Computed properties of In2Ga3N3As2 (Cm)

The starting structure is that of GaN (F-43m), with 2/5 of the N replaced by As and 2/5 of the Ga replaced by In in one ordered arrangement.

How was it computed?
We optimised the atoms and lattice with plane-wave r2SCAN in our DFT code, keeping the symmetry. For comparison we relaxed it with PBEsol (our DFT code) and the machine-learned potential PET-OMAD-S.

Computing times, on virtual CPUs of a shared AMD EPYC server
Method | k-points | One run
r2SCAN (our DFT code) | 8×8×8 | 2.2 min on 2 CPUs
r2SCAN (VASP) | 8×8×8 | not given
PBEsol (our DFT code) | 8×8×8 | 1.8 min on 2 CPUs
r2SCAN+D3(BJ)-ATM (our DFT code) | 8×8×8 | 2.1 min on 1 CPU
HSE06 (our DFT code) | 8×8×8 | 98 s on 12 CPUs
HISS (our DFT code) | 8×8×8 | 1.9 min on 12 CPUs
PET-OMAD-S | n/a | under 1 s on 1 CPU
One run is the wall time to compute the 10-atom cell from scratch, at fixed geometry with those k-points, plus any analysis of its bands, orbitals and charges, which differs between methods.

The hardness isn't simulated, but is estimated as 0.151 times the shear modulus, by Teter's empirical rule. In tests on known covalent crystals, that was typically within 20% of the measured hardness, and at times 50% off. It leaves out the hardening of real samples by alloying, dopants and other defects.

Where are the atoms?
The crystal is monoclinic, Cm (No. 8), with a = 11.947 Å, b = 3.616 Å, c = 8.996 Å, β = 120.0°. Its sites are N 2a (0.6395, 0, 0.218), 2a (0.3982, 0, 0.330), 2a (0.1652, 0, 0.515); Ga 2a (0.8088, 0, 0.225), 2a (0.5860, 0, 0.399), 2a (0.1968, 0, 0.749); As 2a (0.0005, 0, 0.753), 2a (0.8002, 0, 0.948); In 2a (0.0456, 0, 0.067), 2a (0.3591, 0, 0.546).

What does the calculation predict?
Formation energy (eV/atom): r2SCAN gives −0.186, PBEsol gives −0.104, PET-OMAD-S gives −0.128
Volume per atom (Å³): r2SCAN gives 16.84, PBEsol gives 16.74, PET-OMAD-S gives 16.74
Bulk modulus (GPa): PBEsol gives 105, PET-OMAD-S gives 103
Vickers hardness estimate (GPa): PBEsol gives 6.9, PET-OMAD-S gives 7.3

It has no band gap in r2SCAN. It has none in HSE06 or HISS either.

What is known of its stability?
At 0 K, PBEsol finds no imaginary vibration at the zone centre.